Relaxed structures: Sc3Ru2In3

One point defect at a time was put into Sc3Ru2In3: Sc vacancy; In-on-Sc antisite. The perfect cell has 24 atoms. Its lattice was held, and the atoms relaxed.

Sc3Ru2In3 (P31m), relaxed in r2SCAN:
{"group": "P31m", "cell": {"a": 7.45, "c": 3.278}, "sites": [["In", "3c", 0, 0.7602, 0.5001], ["Ru", "2b", "1/3", "2/3", 0.5001], ["Sc", "3c", 0, 0.4194, 0.9999]]}

Sc3Ru2In3 (started in P31m), relaxed in PBEsol:
{"group": "P-62m", "cell": {"a": 7.388, "c": 3.245}, "sites": [["In", "3g", 0, 0.7604, 0.5], ["Ru", "2d", "1/3", "2/3", 0.5], ["Sc", "3f", 0, 0.4191, 0]]}

Sc3Ru2In3 (P31m), relaxed in r2SCAN+SOC:
{"group": "P31m", "cell": {"a": 7.449, "c": 3.277}, "sites": [["In", "3c", 0, 0.7601, 0.5001], ["Ru", "2b", "1/3", "2/3", 0.5001], ["Sc", "3c", 0, 0.4193, 0.9999]]}

A neutral Sc vacancy in Sc3Ru2In3 (P31m), 24-atom cell, relaxed in r2SCAN:
23
Lattice="3.7251 -6.4521 3.2779 3.7251 6.4521 3.2779 -7.4503 0 3.2779" pbc="T T T"
In -0.897 -1.534 1.661
In 1.778 0.01 1.661
In -0.991 1.717 1.864
Sc 1.56 -2.702 3.293
Sc -3.173 -0.103 3.273
Sc 1.675 2.696 3.273
In -0.963 1.667 4.813
Ru -0.011 -4.319 4.923
Ru -3.747 -2.19 4.913
Ru 3.746 -2.15 4.923
Ru -3.738 2.126 4.899
Ru 3.769 2.15 4.913
Ru 0.028 4.3 4.899
In -0.841 -1.579 4.973
In 1.788 -0.061 4.973
Sc -3.13 -0.043 6.543
Sc 1.602 2.69 6.543
Sc -2.192 3.797 6.539
Sc -2.236 -3.754 6.571
Sc 4.369 0.059 6.571
In -0.862 -1.574 8.108
In 1.794 -0.041 8.108
In -0.89 1.542 8.126

A neutral Sc vacancy in Sc3Ru2In3 (P31m), 24-atom cell, relaxed in PBEsol:
23
Lattice="3.6941 -6.3984 3.2453 3.6941 6.3984 3.2453 -7.3882 0 3.2453" pbc="T T T"
In -0.884 -1.516 1.646
In 1.755 0.007 1.646
In -0.983 1.703 1.842
Sc -3.146 -0.095 3.241
Sc 1.656 2.677 3.241
Sc 1.547 -2.679 3.269
In -0.948 1.642 4.771
Ru -3.707 2.107 4.842
Ru 0.028 4.264 4.842
Ru -0.025 -4.289 4.88
Ru -3.712 -2.166 4.865
Ru 3.727 -2.123 4.88
In -0.837 -1.565 4.92
In 1.774 -0.057 4.92
Ru 3.732 2.132 4.865
Sc -2.217 -3.734 6.504
Sc -3.103 -0.032 6.477
Sc 4.342 0.053 6.504
Sc 1.579 2.671 6.477
Sc -2.172 3.762 6.467
In -0.848 -1.561 8.025
In 1.776 -0.047 8.025
In -0.883 1.529 8.056

A neutral Sc vacancy in Sc3Ru2In3 (P31m), 24-atom cell, relaxed in r2SCAN+SOC:
23
Lattice="3.7246 -6.4513 3.2772 3.7246 6.4513 3.2772 -7.4493 0 3.2772" pbc="T T T"
In -0.898 -1.535 1.661
In 1.778 0.01 1.661
In -0.991 1.716 1.866
Sc 1.56 -2.702 3.293
Sc -3.171 -0.102 3.273
Sc 1.674 2.695 3.273
In -0.962 1.666 4.814
Ru -0.01 -4.318 4.925
Ru -3.747 -2.189 4.911
Ru 3.744 -2.15 4.925
Ru -3.737 2.127 4.898
Ru 3.769 2.151 4.911
Ru 0.027 4.3 4.898
In -0.841 -1.579 4.972
In 1.788 -0.061 4.972
Sc -3.13 -0.043 6.542
Sc 1.603 2.689 6.542
Sc -2.192 3.797 6.536
Sc -2.237 -3.754 6.57
Sc 4.37 0.06 6.57
In -0.863 -1.575 8.105
In 1.795 -0.04 8.105
In -0.89 1.541 8.123

A neutral In-on-Sc antisite in Sc3Ru2In3 (P31m), 24-atom cell, relaxed in r2SCAN:
24
Lattice="3.7251 -6.4521 3.2779 3.7251 6.4521 3.2779 -7.4503 0 3.2779" pbc="T T T"
In -0.9 -1.568 1.666
In 1.807 -0.004 1.666
In -0.874 1.514 1.671
Sc 1.565 -2.711 3.31
Sc -3.149 -0.048 3.275
Sc 1.616 2.703 3.275
Ru 0.006 -4.318 4.92
Ru -3.732 -2.171 4.915
Ru 3.736 -2.164 4.92
In -0.919 -1.543 4.871
In 1.796 0.024 4.871
In -0.877 1.52 4.911
Ru 3.747 2.146 4.915
Ru -3.717 2.162 4.906
Ru -0.014 4.3 4.906
In 1.536 -2.66 6.544
Sc -3.128 -0.016 6.549
Sc 1.578 2.701 6.549
Sc -2.18 3.776 6.531
Sc -2.175 -3.746 6.571
Sc 4.332 0.011 6.571
In -0.935 -1.518 8.218
In 1.782 0.05 8.218
In -0.9 1.559 8.172

A neutral In-on-Sc antisite in Sc3Ru2In3 (P31m), 24-atom cell, relaxed in PBEsol:
24
Lattice="3.6941 -6.3984 3.2453 3.6941 6.3984 3.2453 -7.3882 0 3.2453" pbc="T T T"
In -0.885 -1.553 1.647
In 1.788 -0.011 1.647
In -0.866 1.5 1.649
Sc -3.117 -0.04 3.244
Sc 1.593 2.68 3.244
Sc 1.552 -2.689 3.279
In -0.911 -1.531 4.826
In 1.781 0.023 4.826
Ru -0.002 -4.283 4.871
Ru -3.699 -2.147 4.867
Ru 3.711 -2.14 4.871
In -0.87 1.508 4.863
Ru -3.697 2.137 4.857
Ru 3.709 2.13 4.867
Ru -0.003 4.27 4.857
Sc -2.163 -3.721 6.504
In 1.523 -2.637 6.48
Sc -3.097 -0.009 6.484
Sc 4.304 0.013 6.504
Sc 1.556 2.678 6.484
Sc -2.16 3.74 6.465
In -0.921 -1.507 8.133
In 1.765 0.044 8.133
In -0.892 1.546 8.095

A neutral In-on-Sc antisite in Sc3Ru2In3 (P31m), 24-atom cell, relaxed in r2SCAN+SOC:
24
Lattice="3.7246 -6.4513 3.2772 3.7246 6.4513 3.2772 -7.4493 0 3.2772" pbc="T T T"
In -0.9 -1.567 1.666
In 1.808 -0.004 1.666
In -0.874 1.513 1.671
Sc 1.564 -2.709 3.31
Sc -3.149 -0.048 3.275
Sc 1.616 2.703 3.275
Ru 0.006 -4.317 4.92
Ru -3.732 -2.172 4.914
Ru 3.735 -2.164 4.92
In -0.92 -1.543 4.87
In 1.796 0.025 4.87
In -0.877 1.519 4.911
Ru 3.747 2.146 4.914
Ru -3.715 2.162 4.904
Ru -0.015 4.298 4.904
In 1.535 -2.659 6.542
Sc -3.127 -0.016 6.548
Sc 1.578 2.7 6.548
Sc -2.181 3.777 6.529
Sc -2.176 -3.746 6.57
Sc 4.332 0.011 6.57
In -0.935 -1.518 8.215
In 1.782 0.051 8.215
In -0.9 1.558 8.17
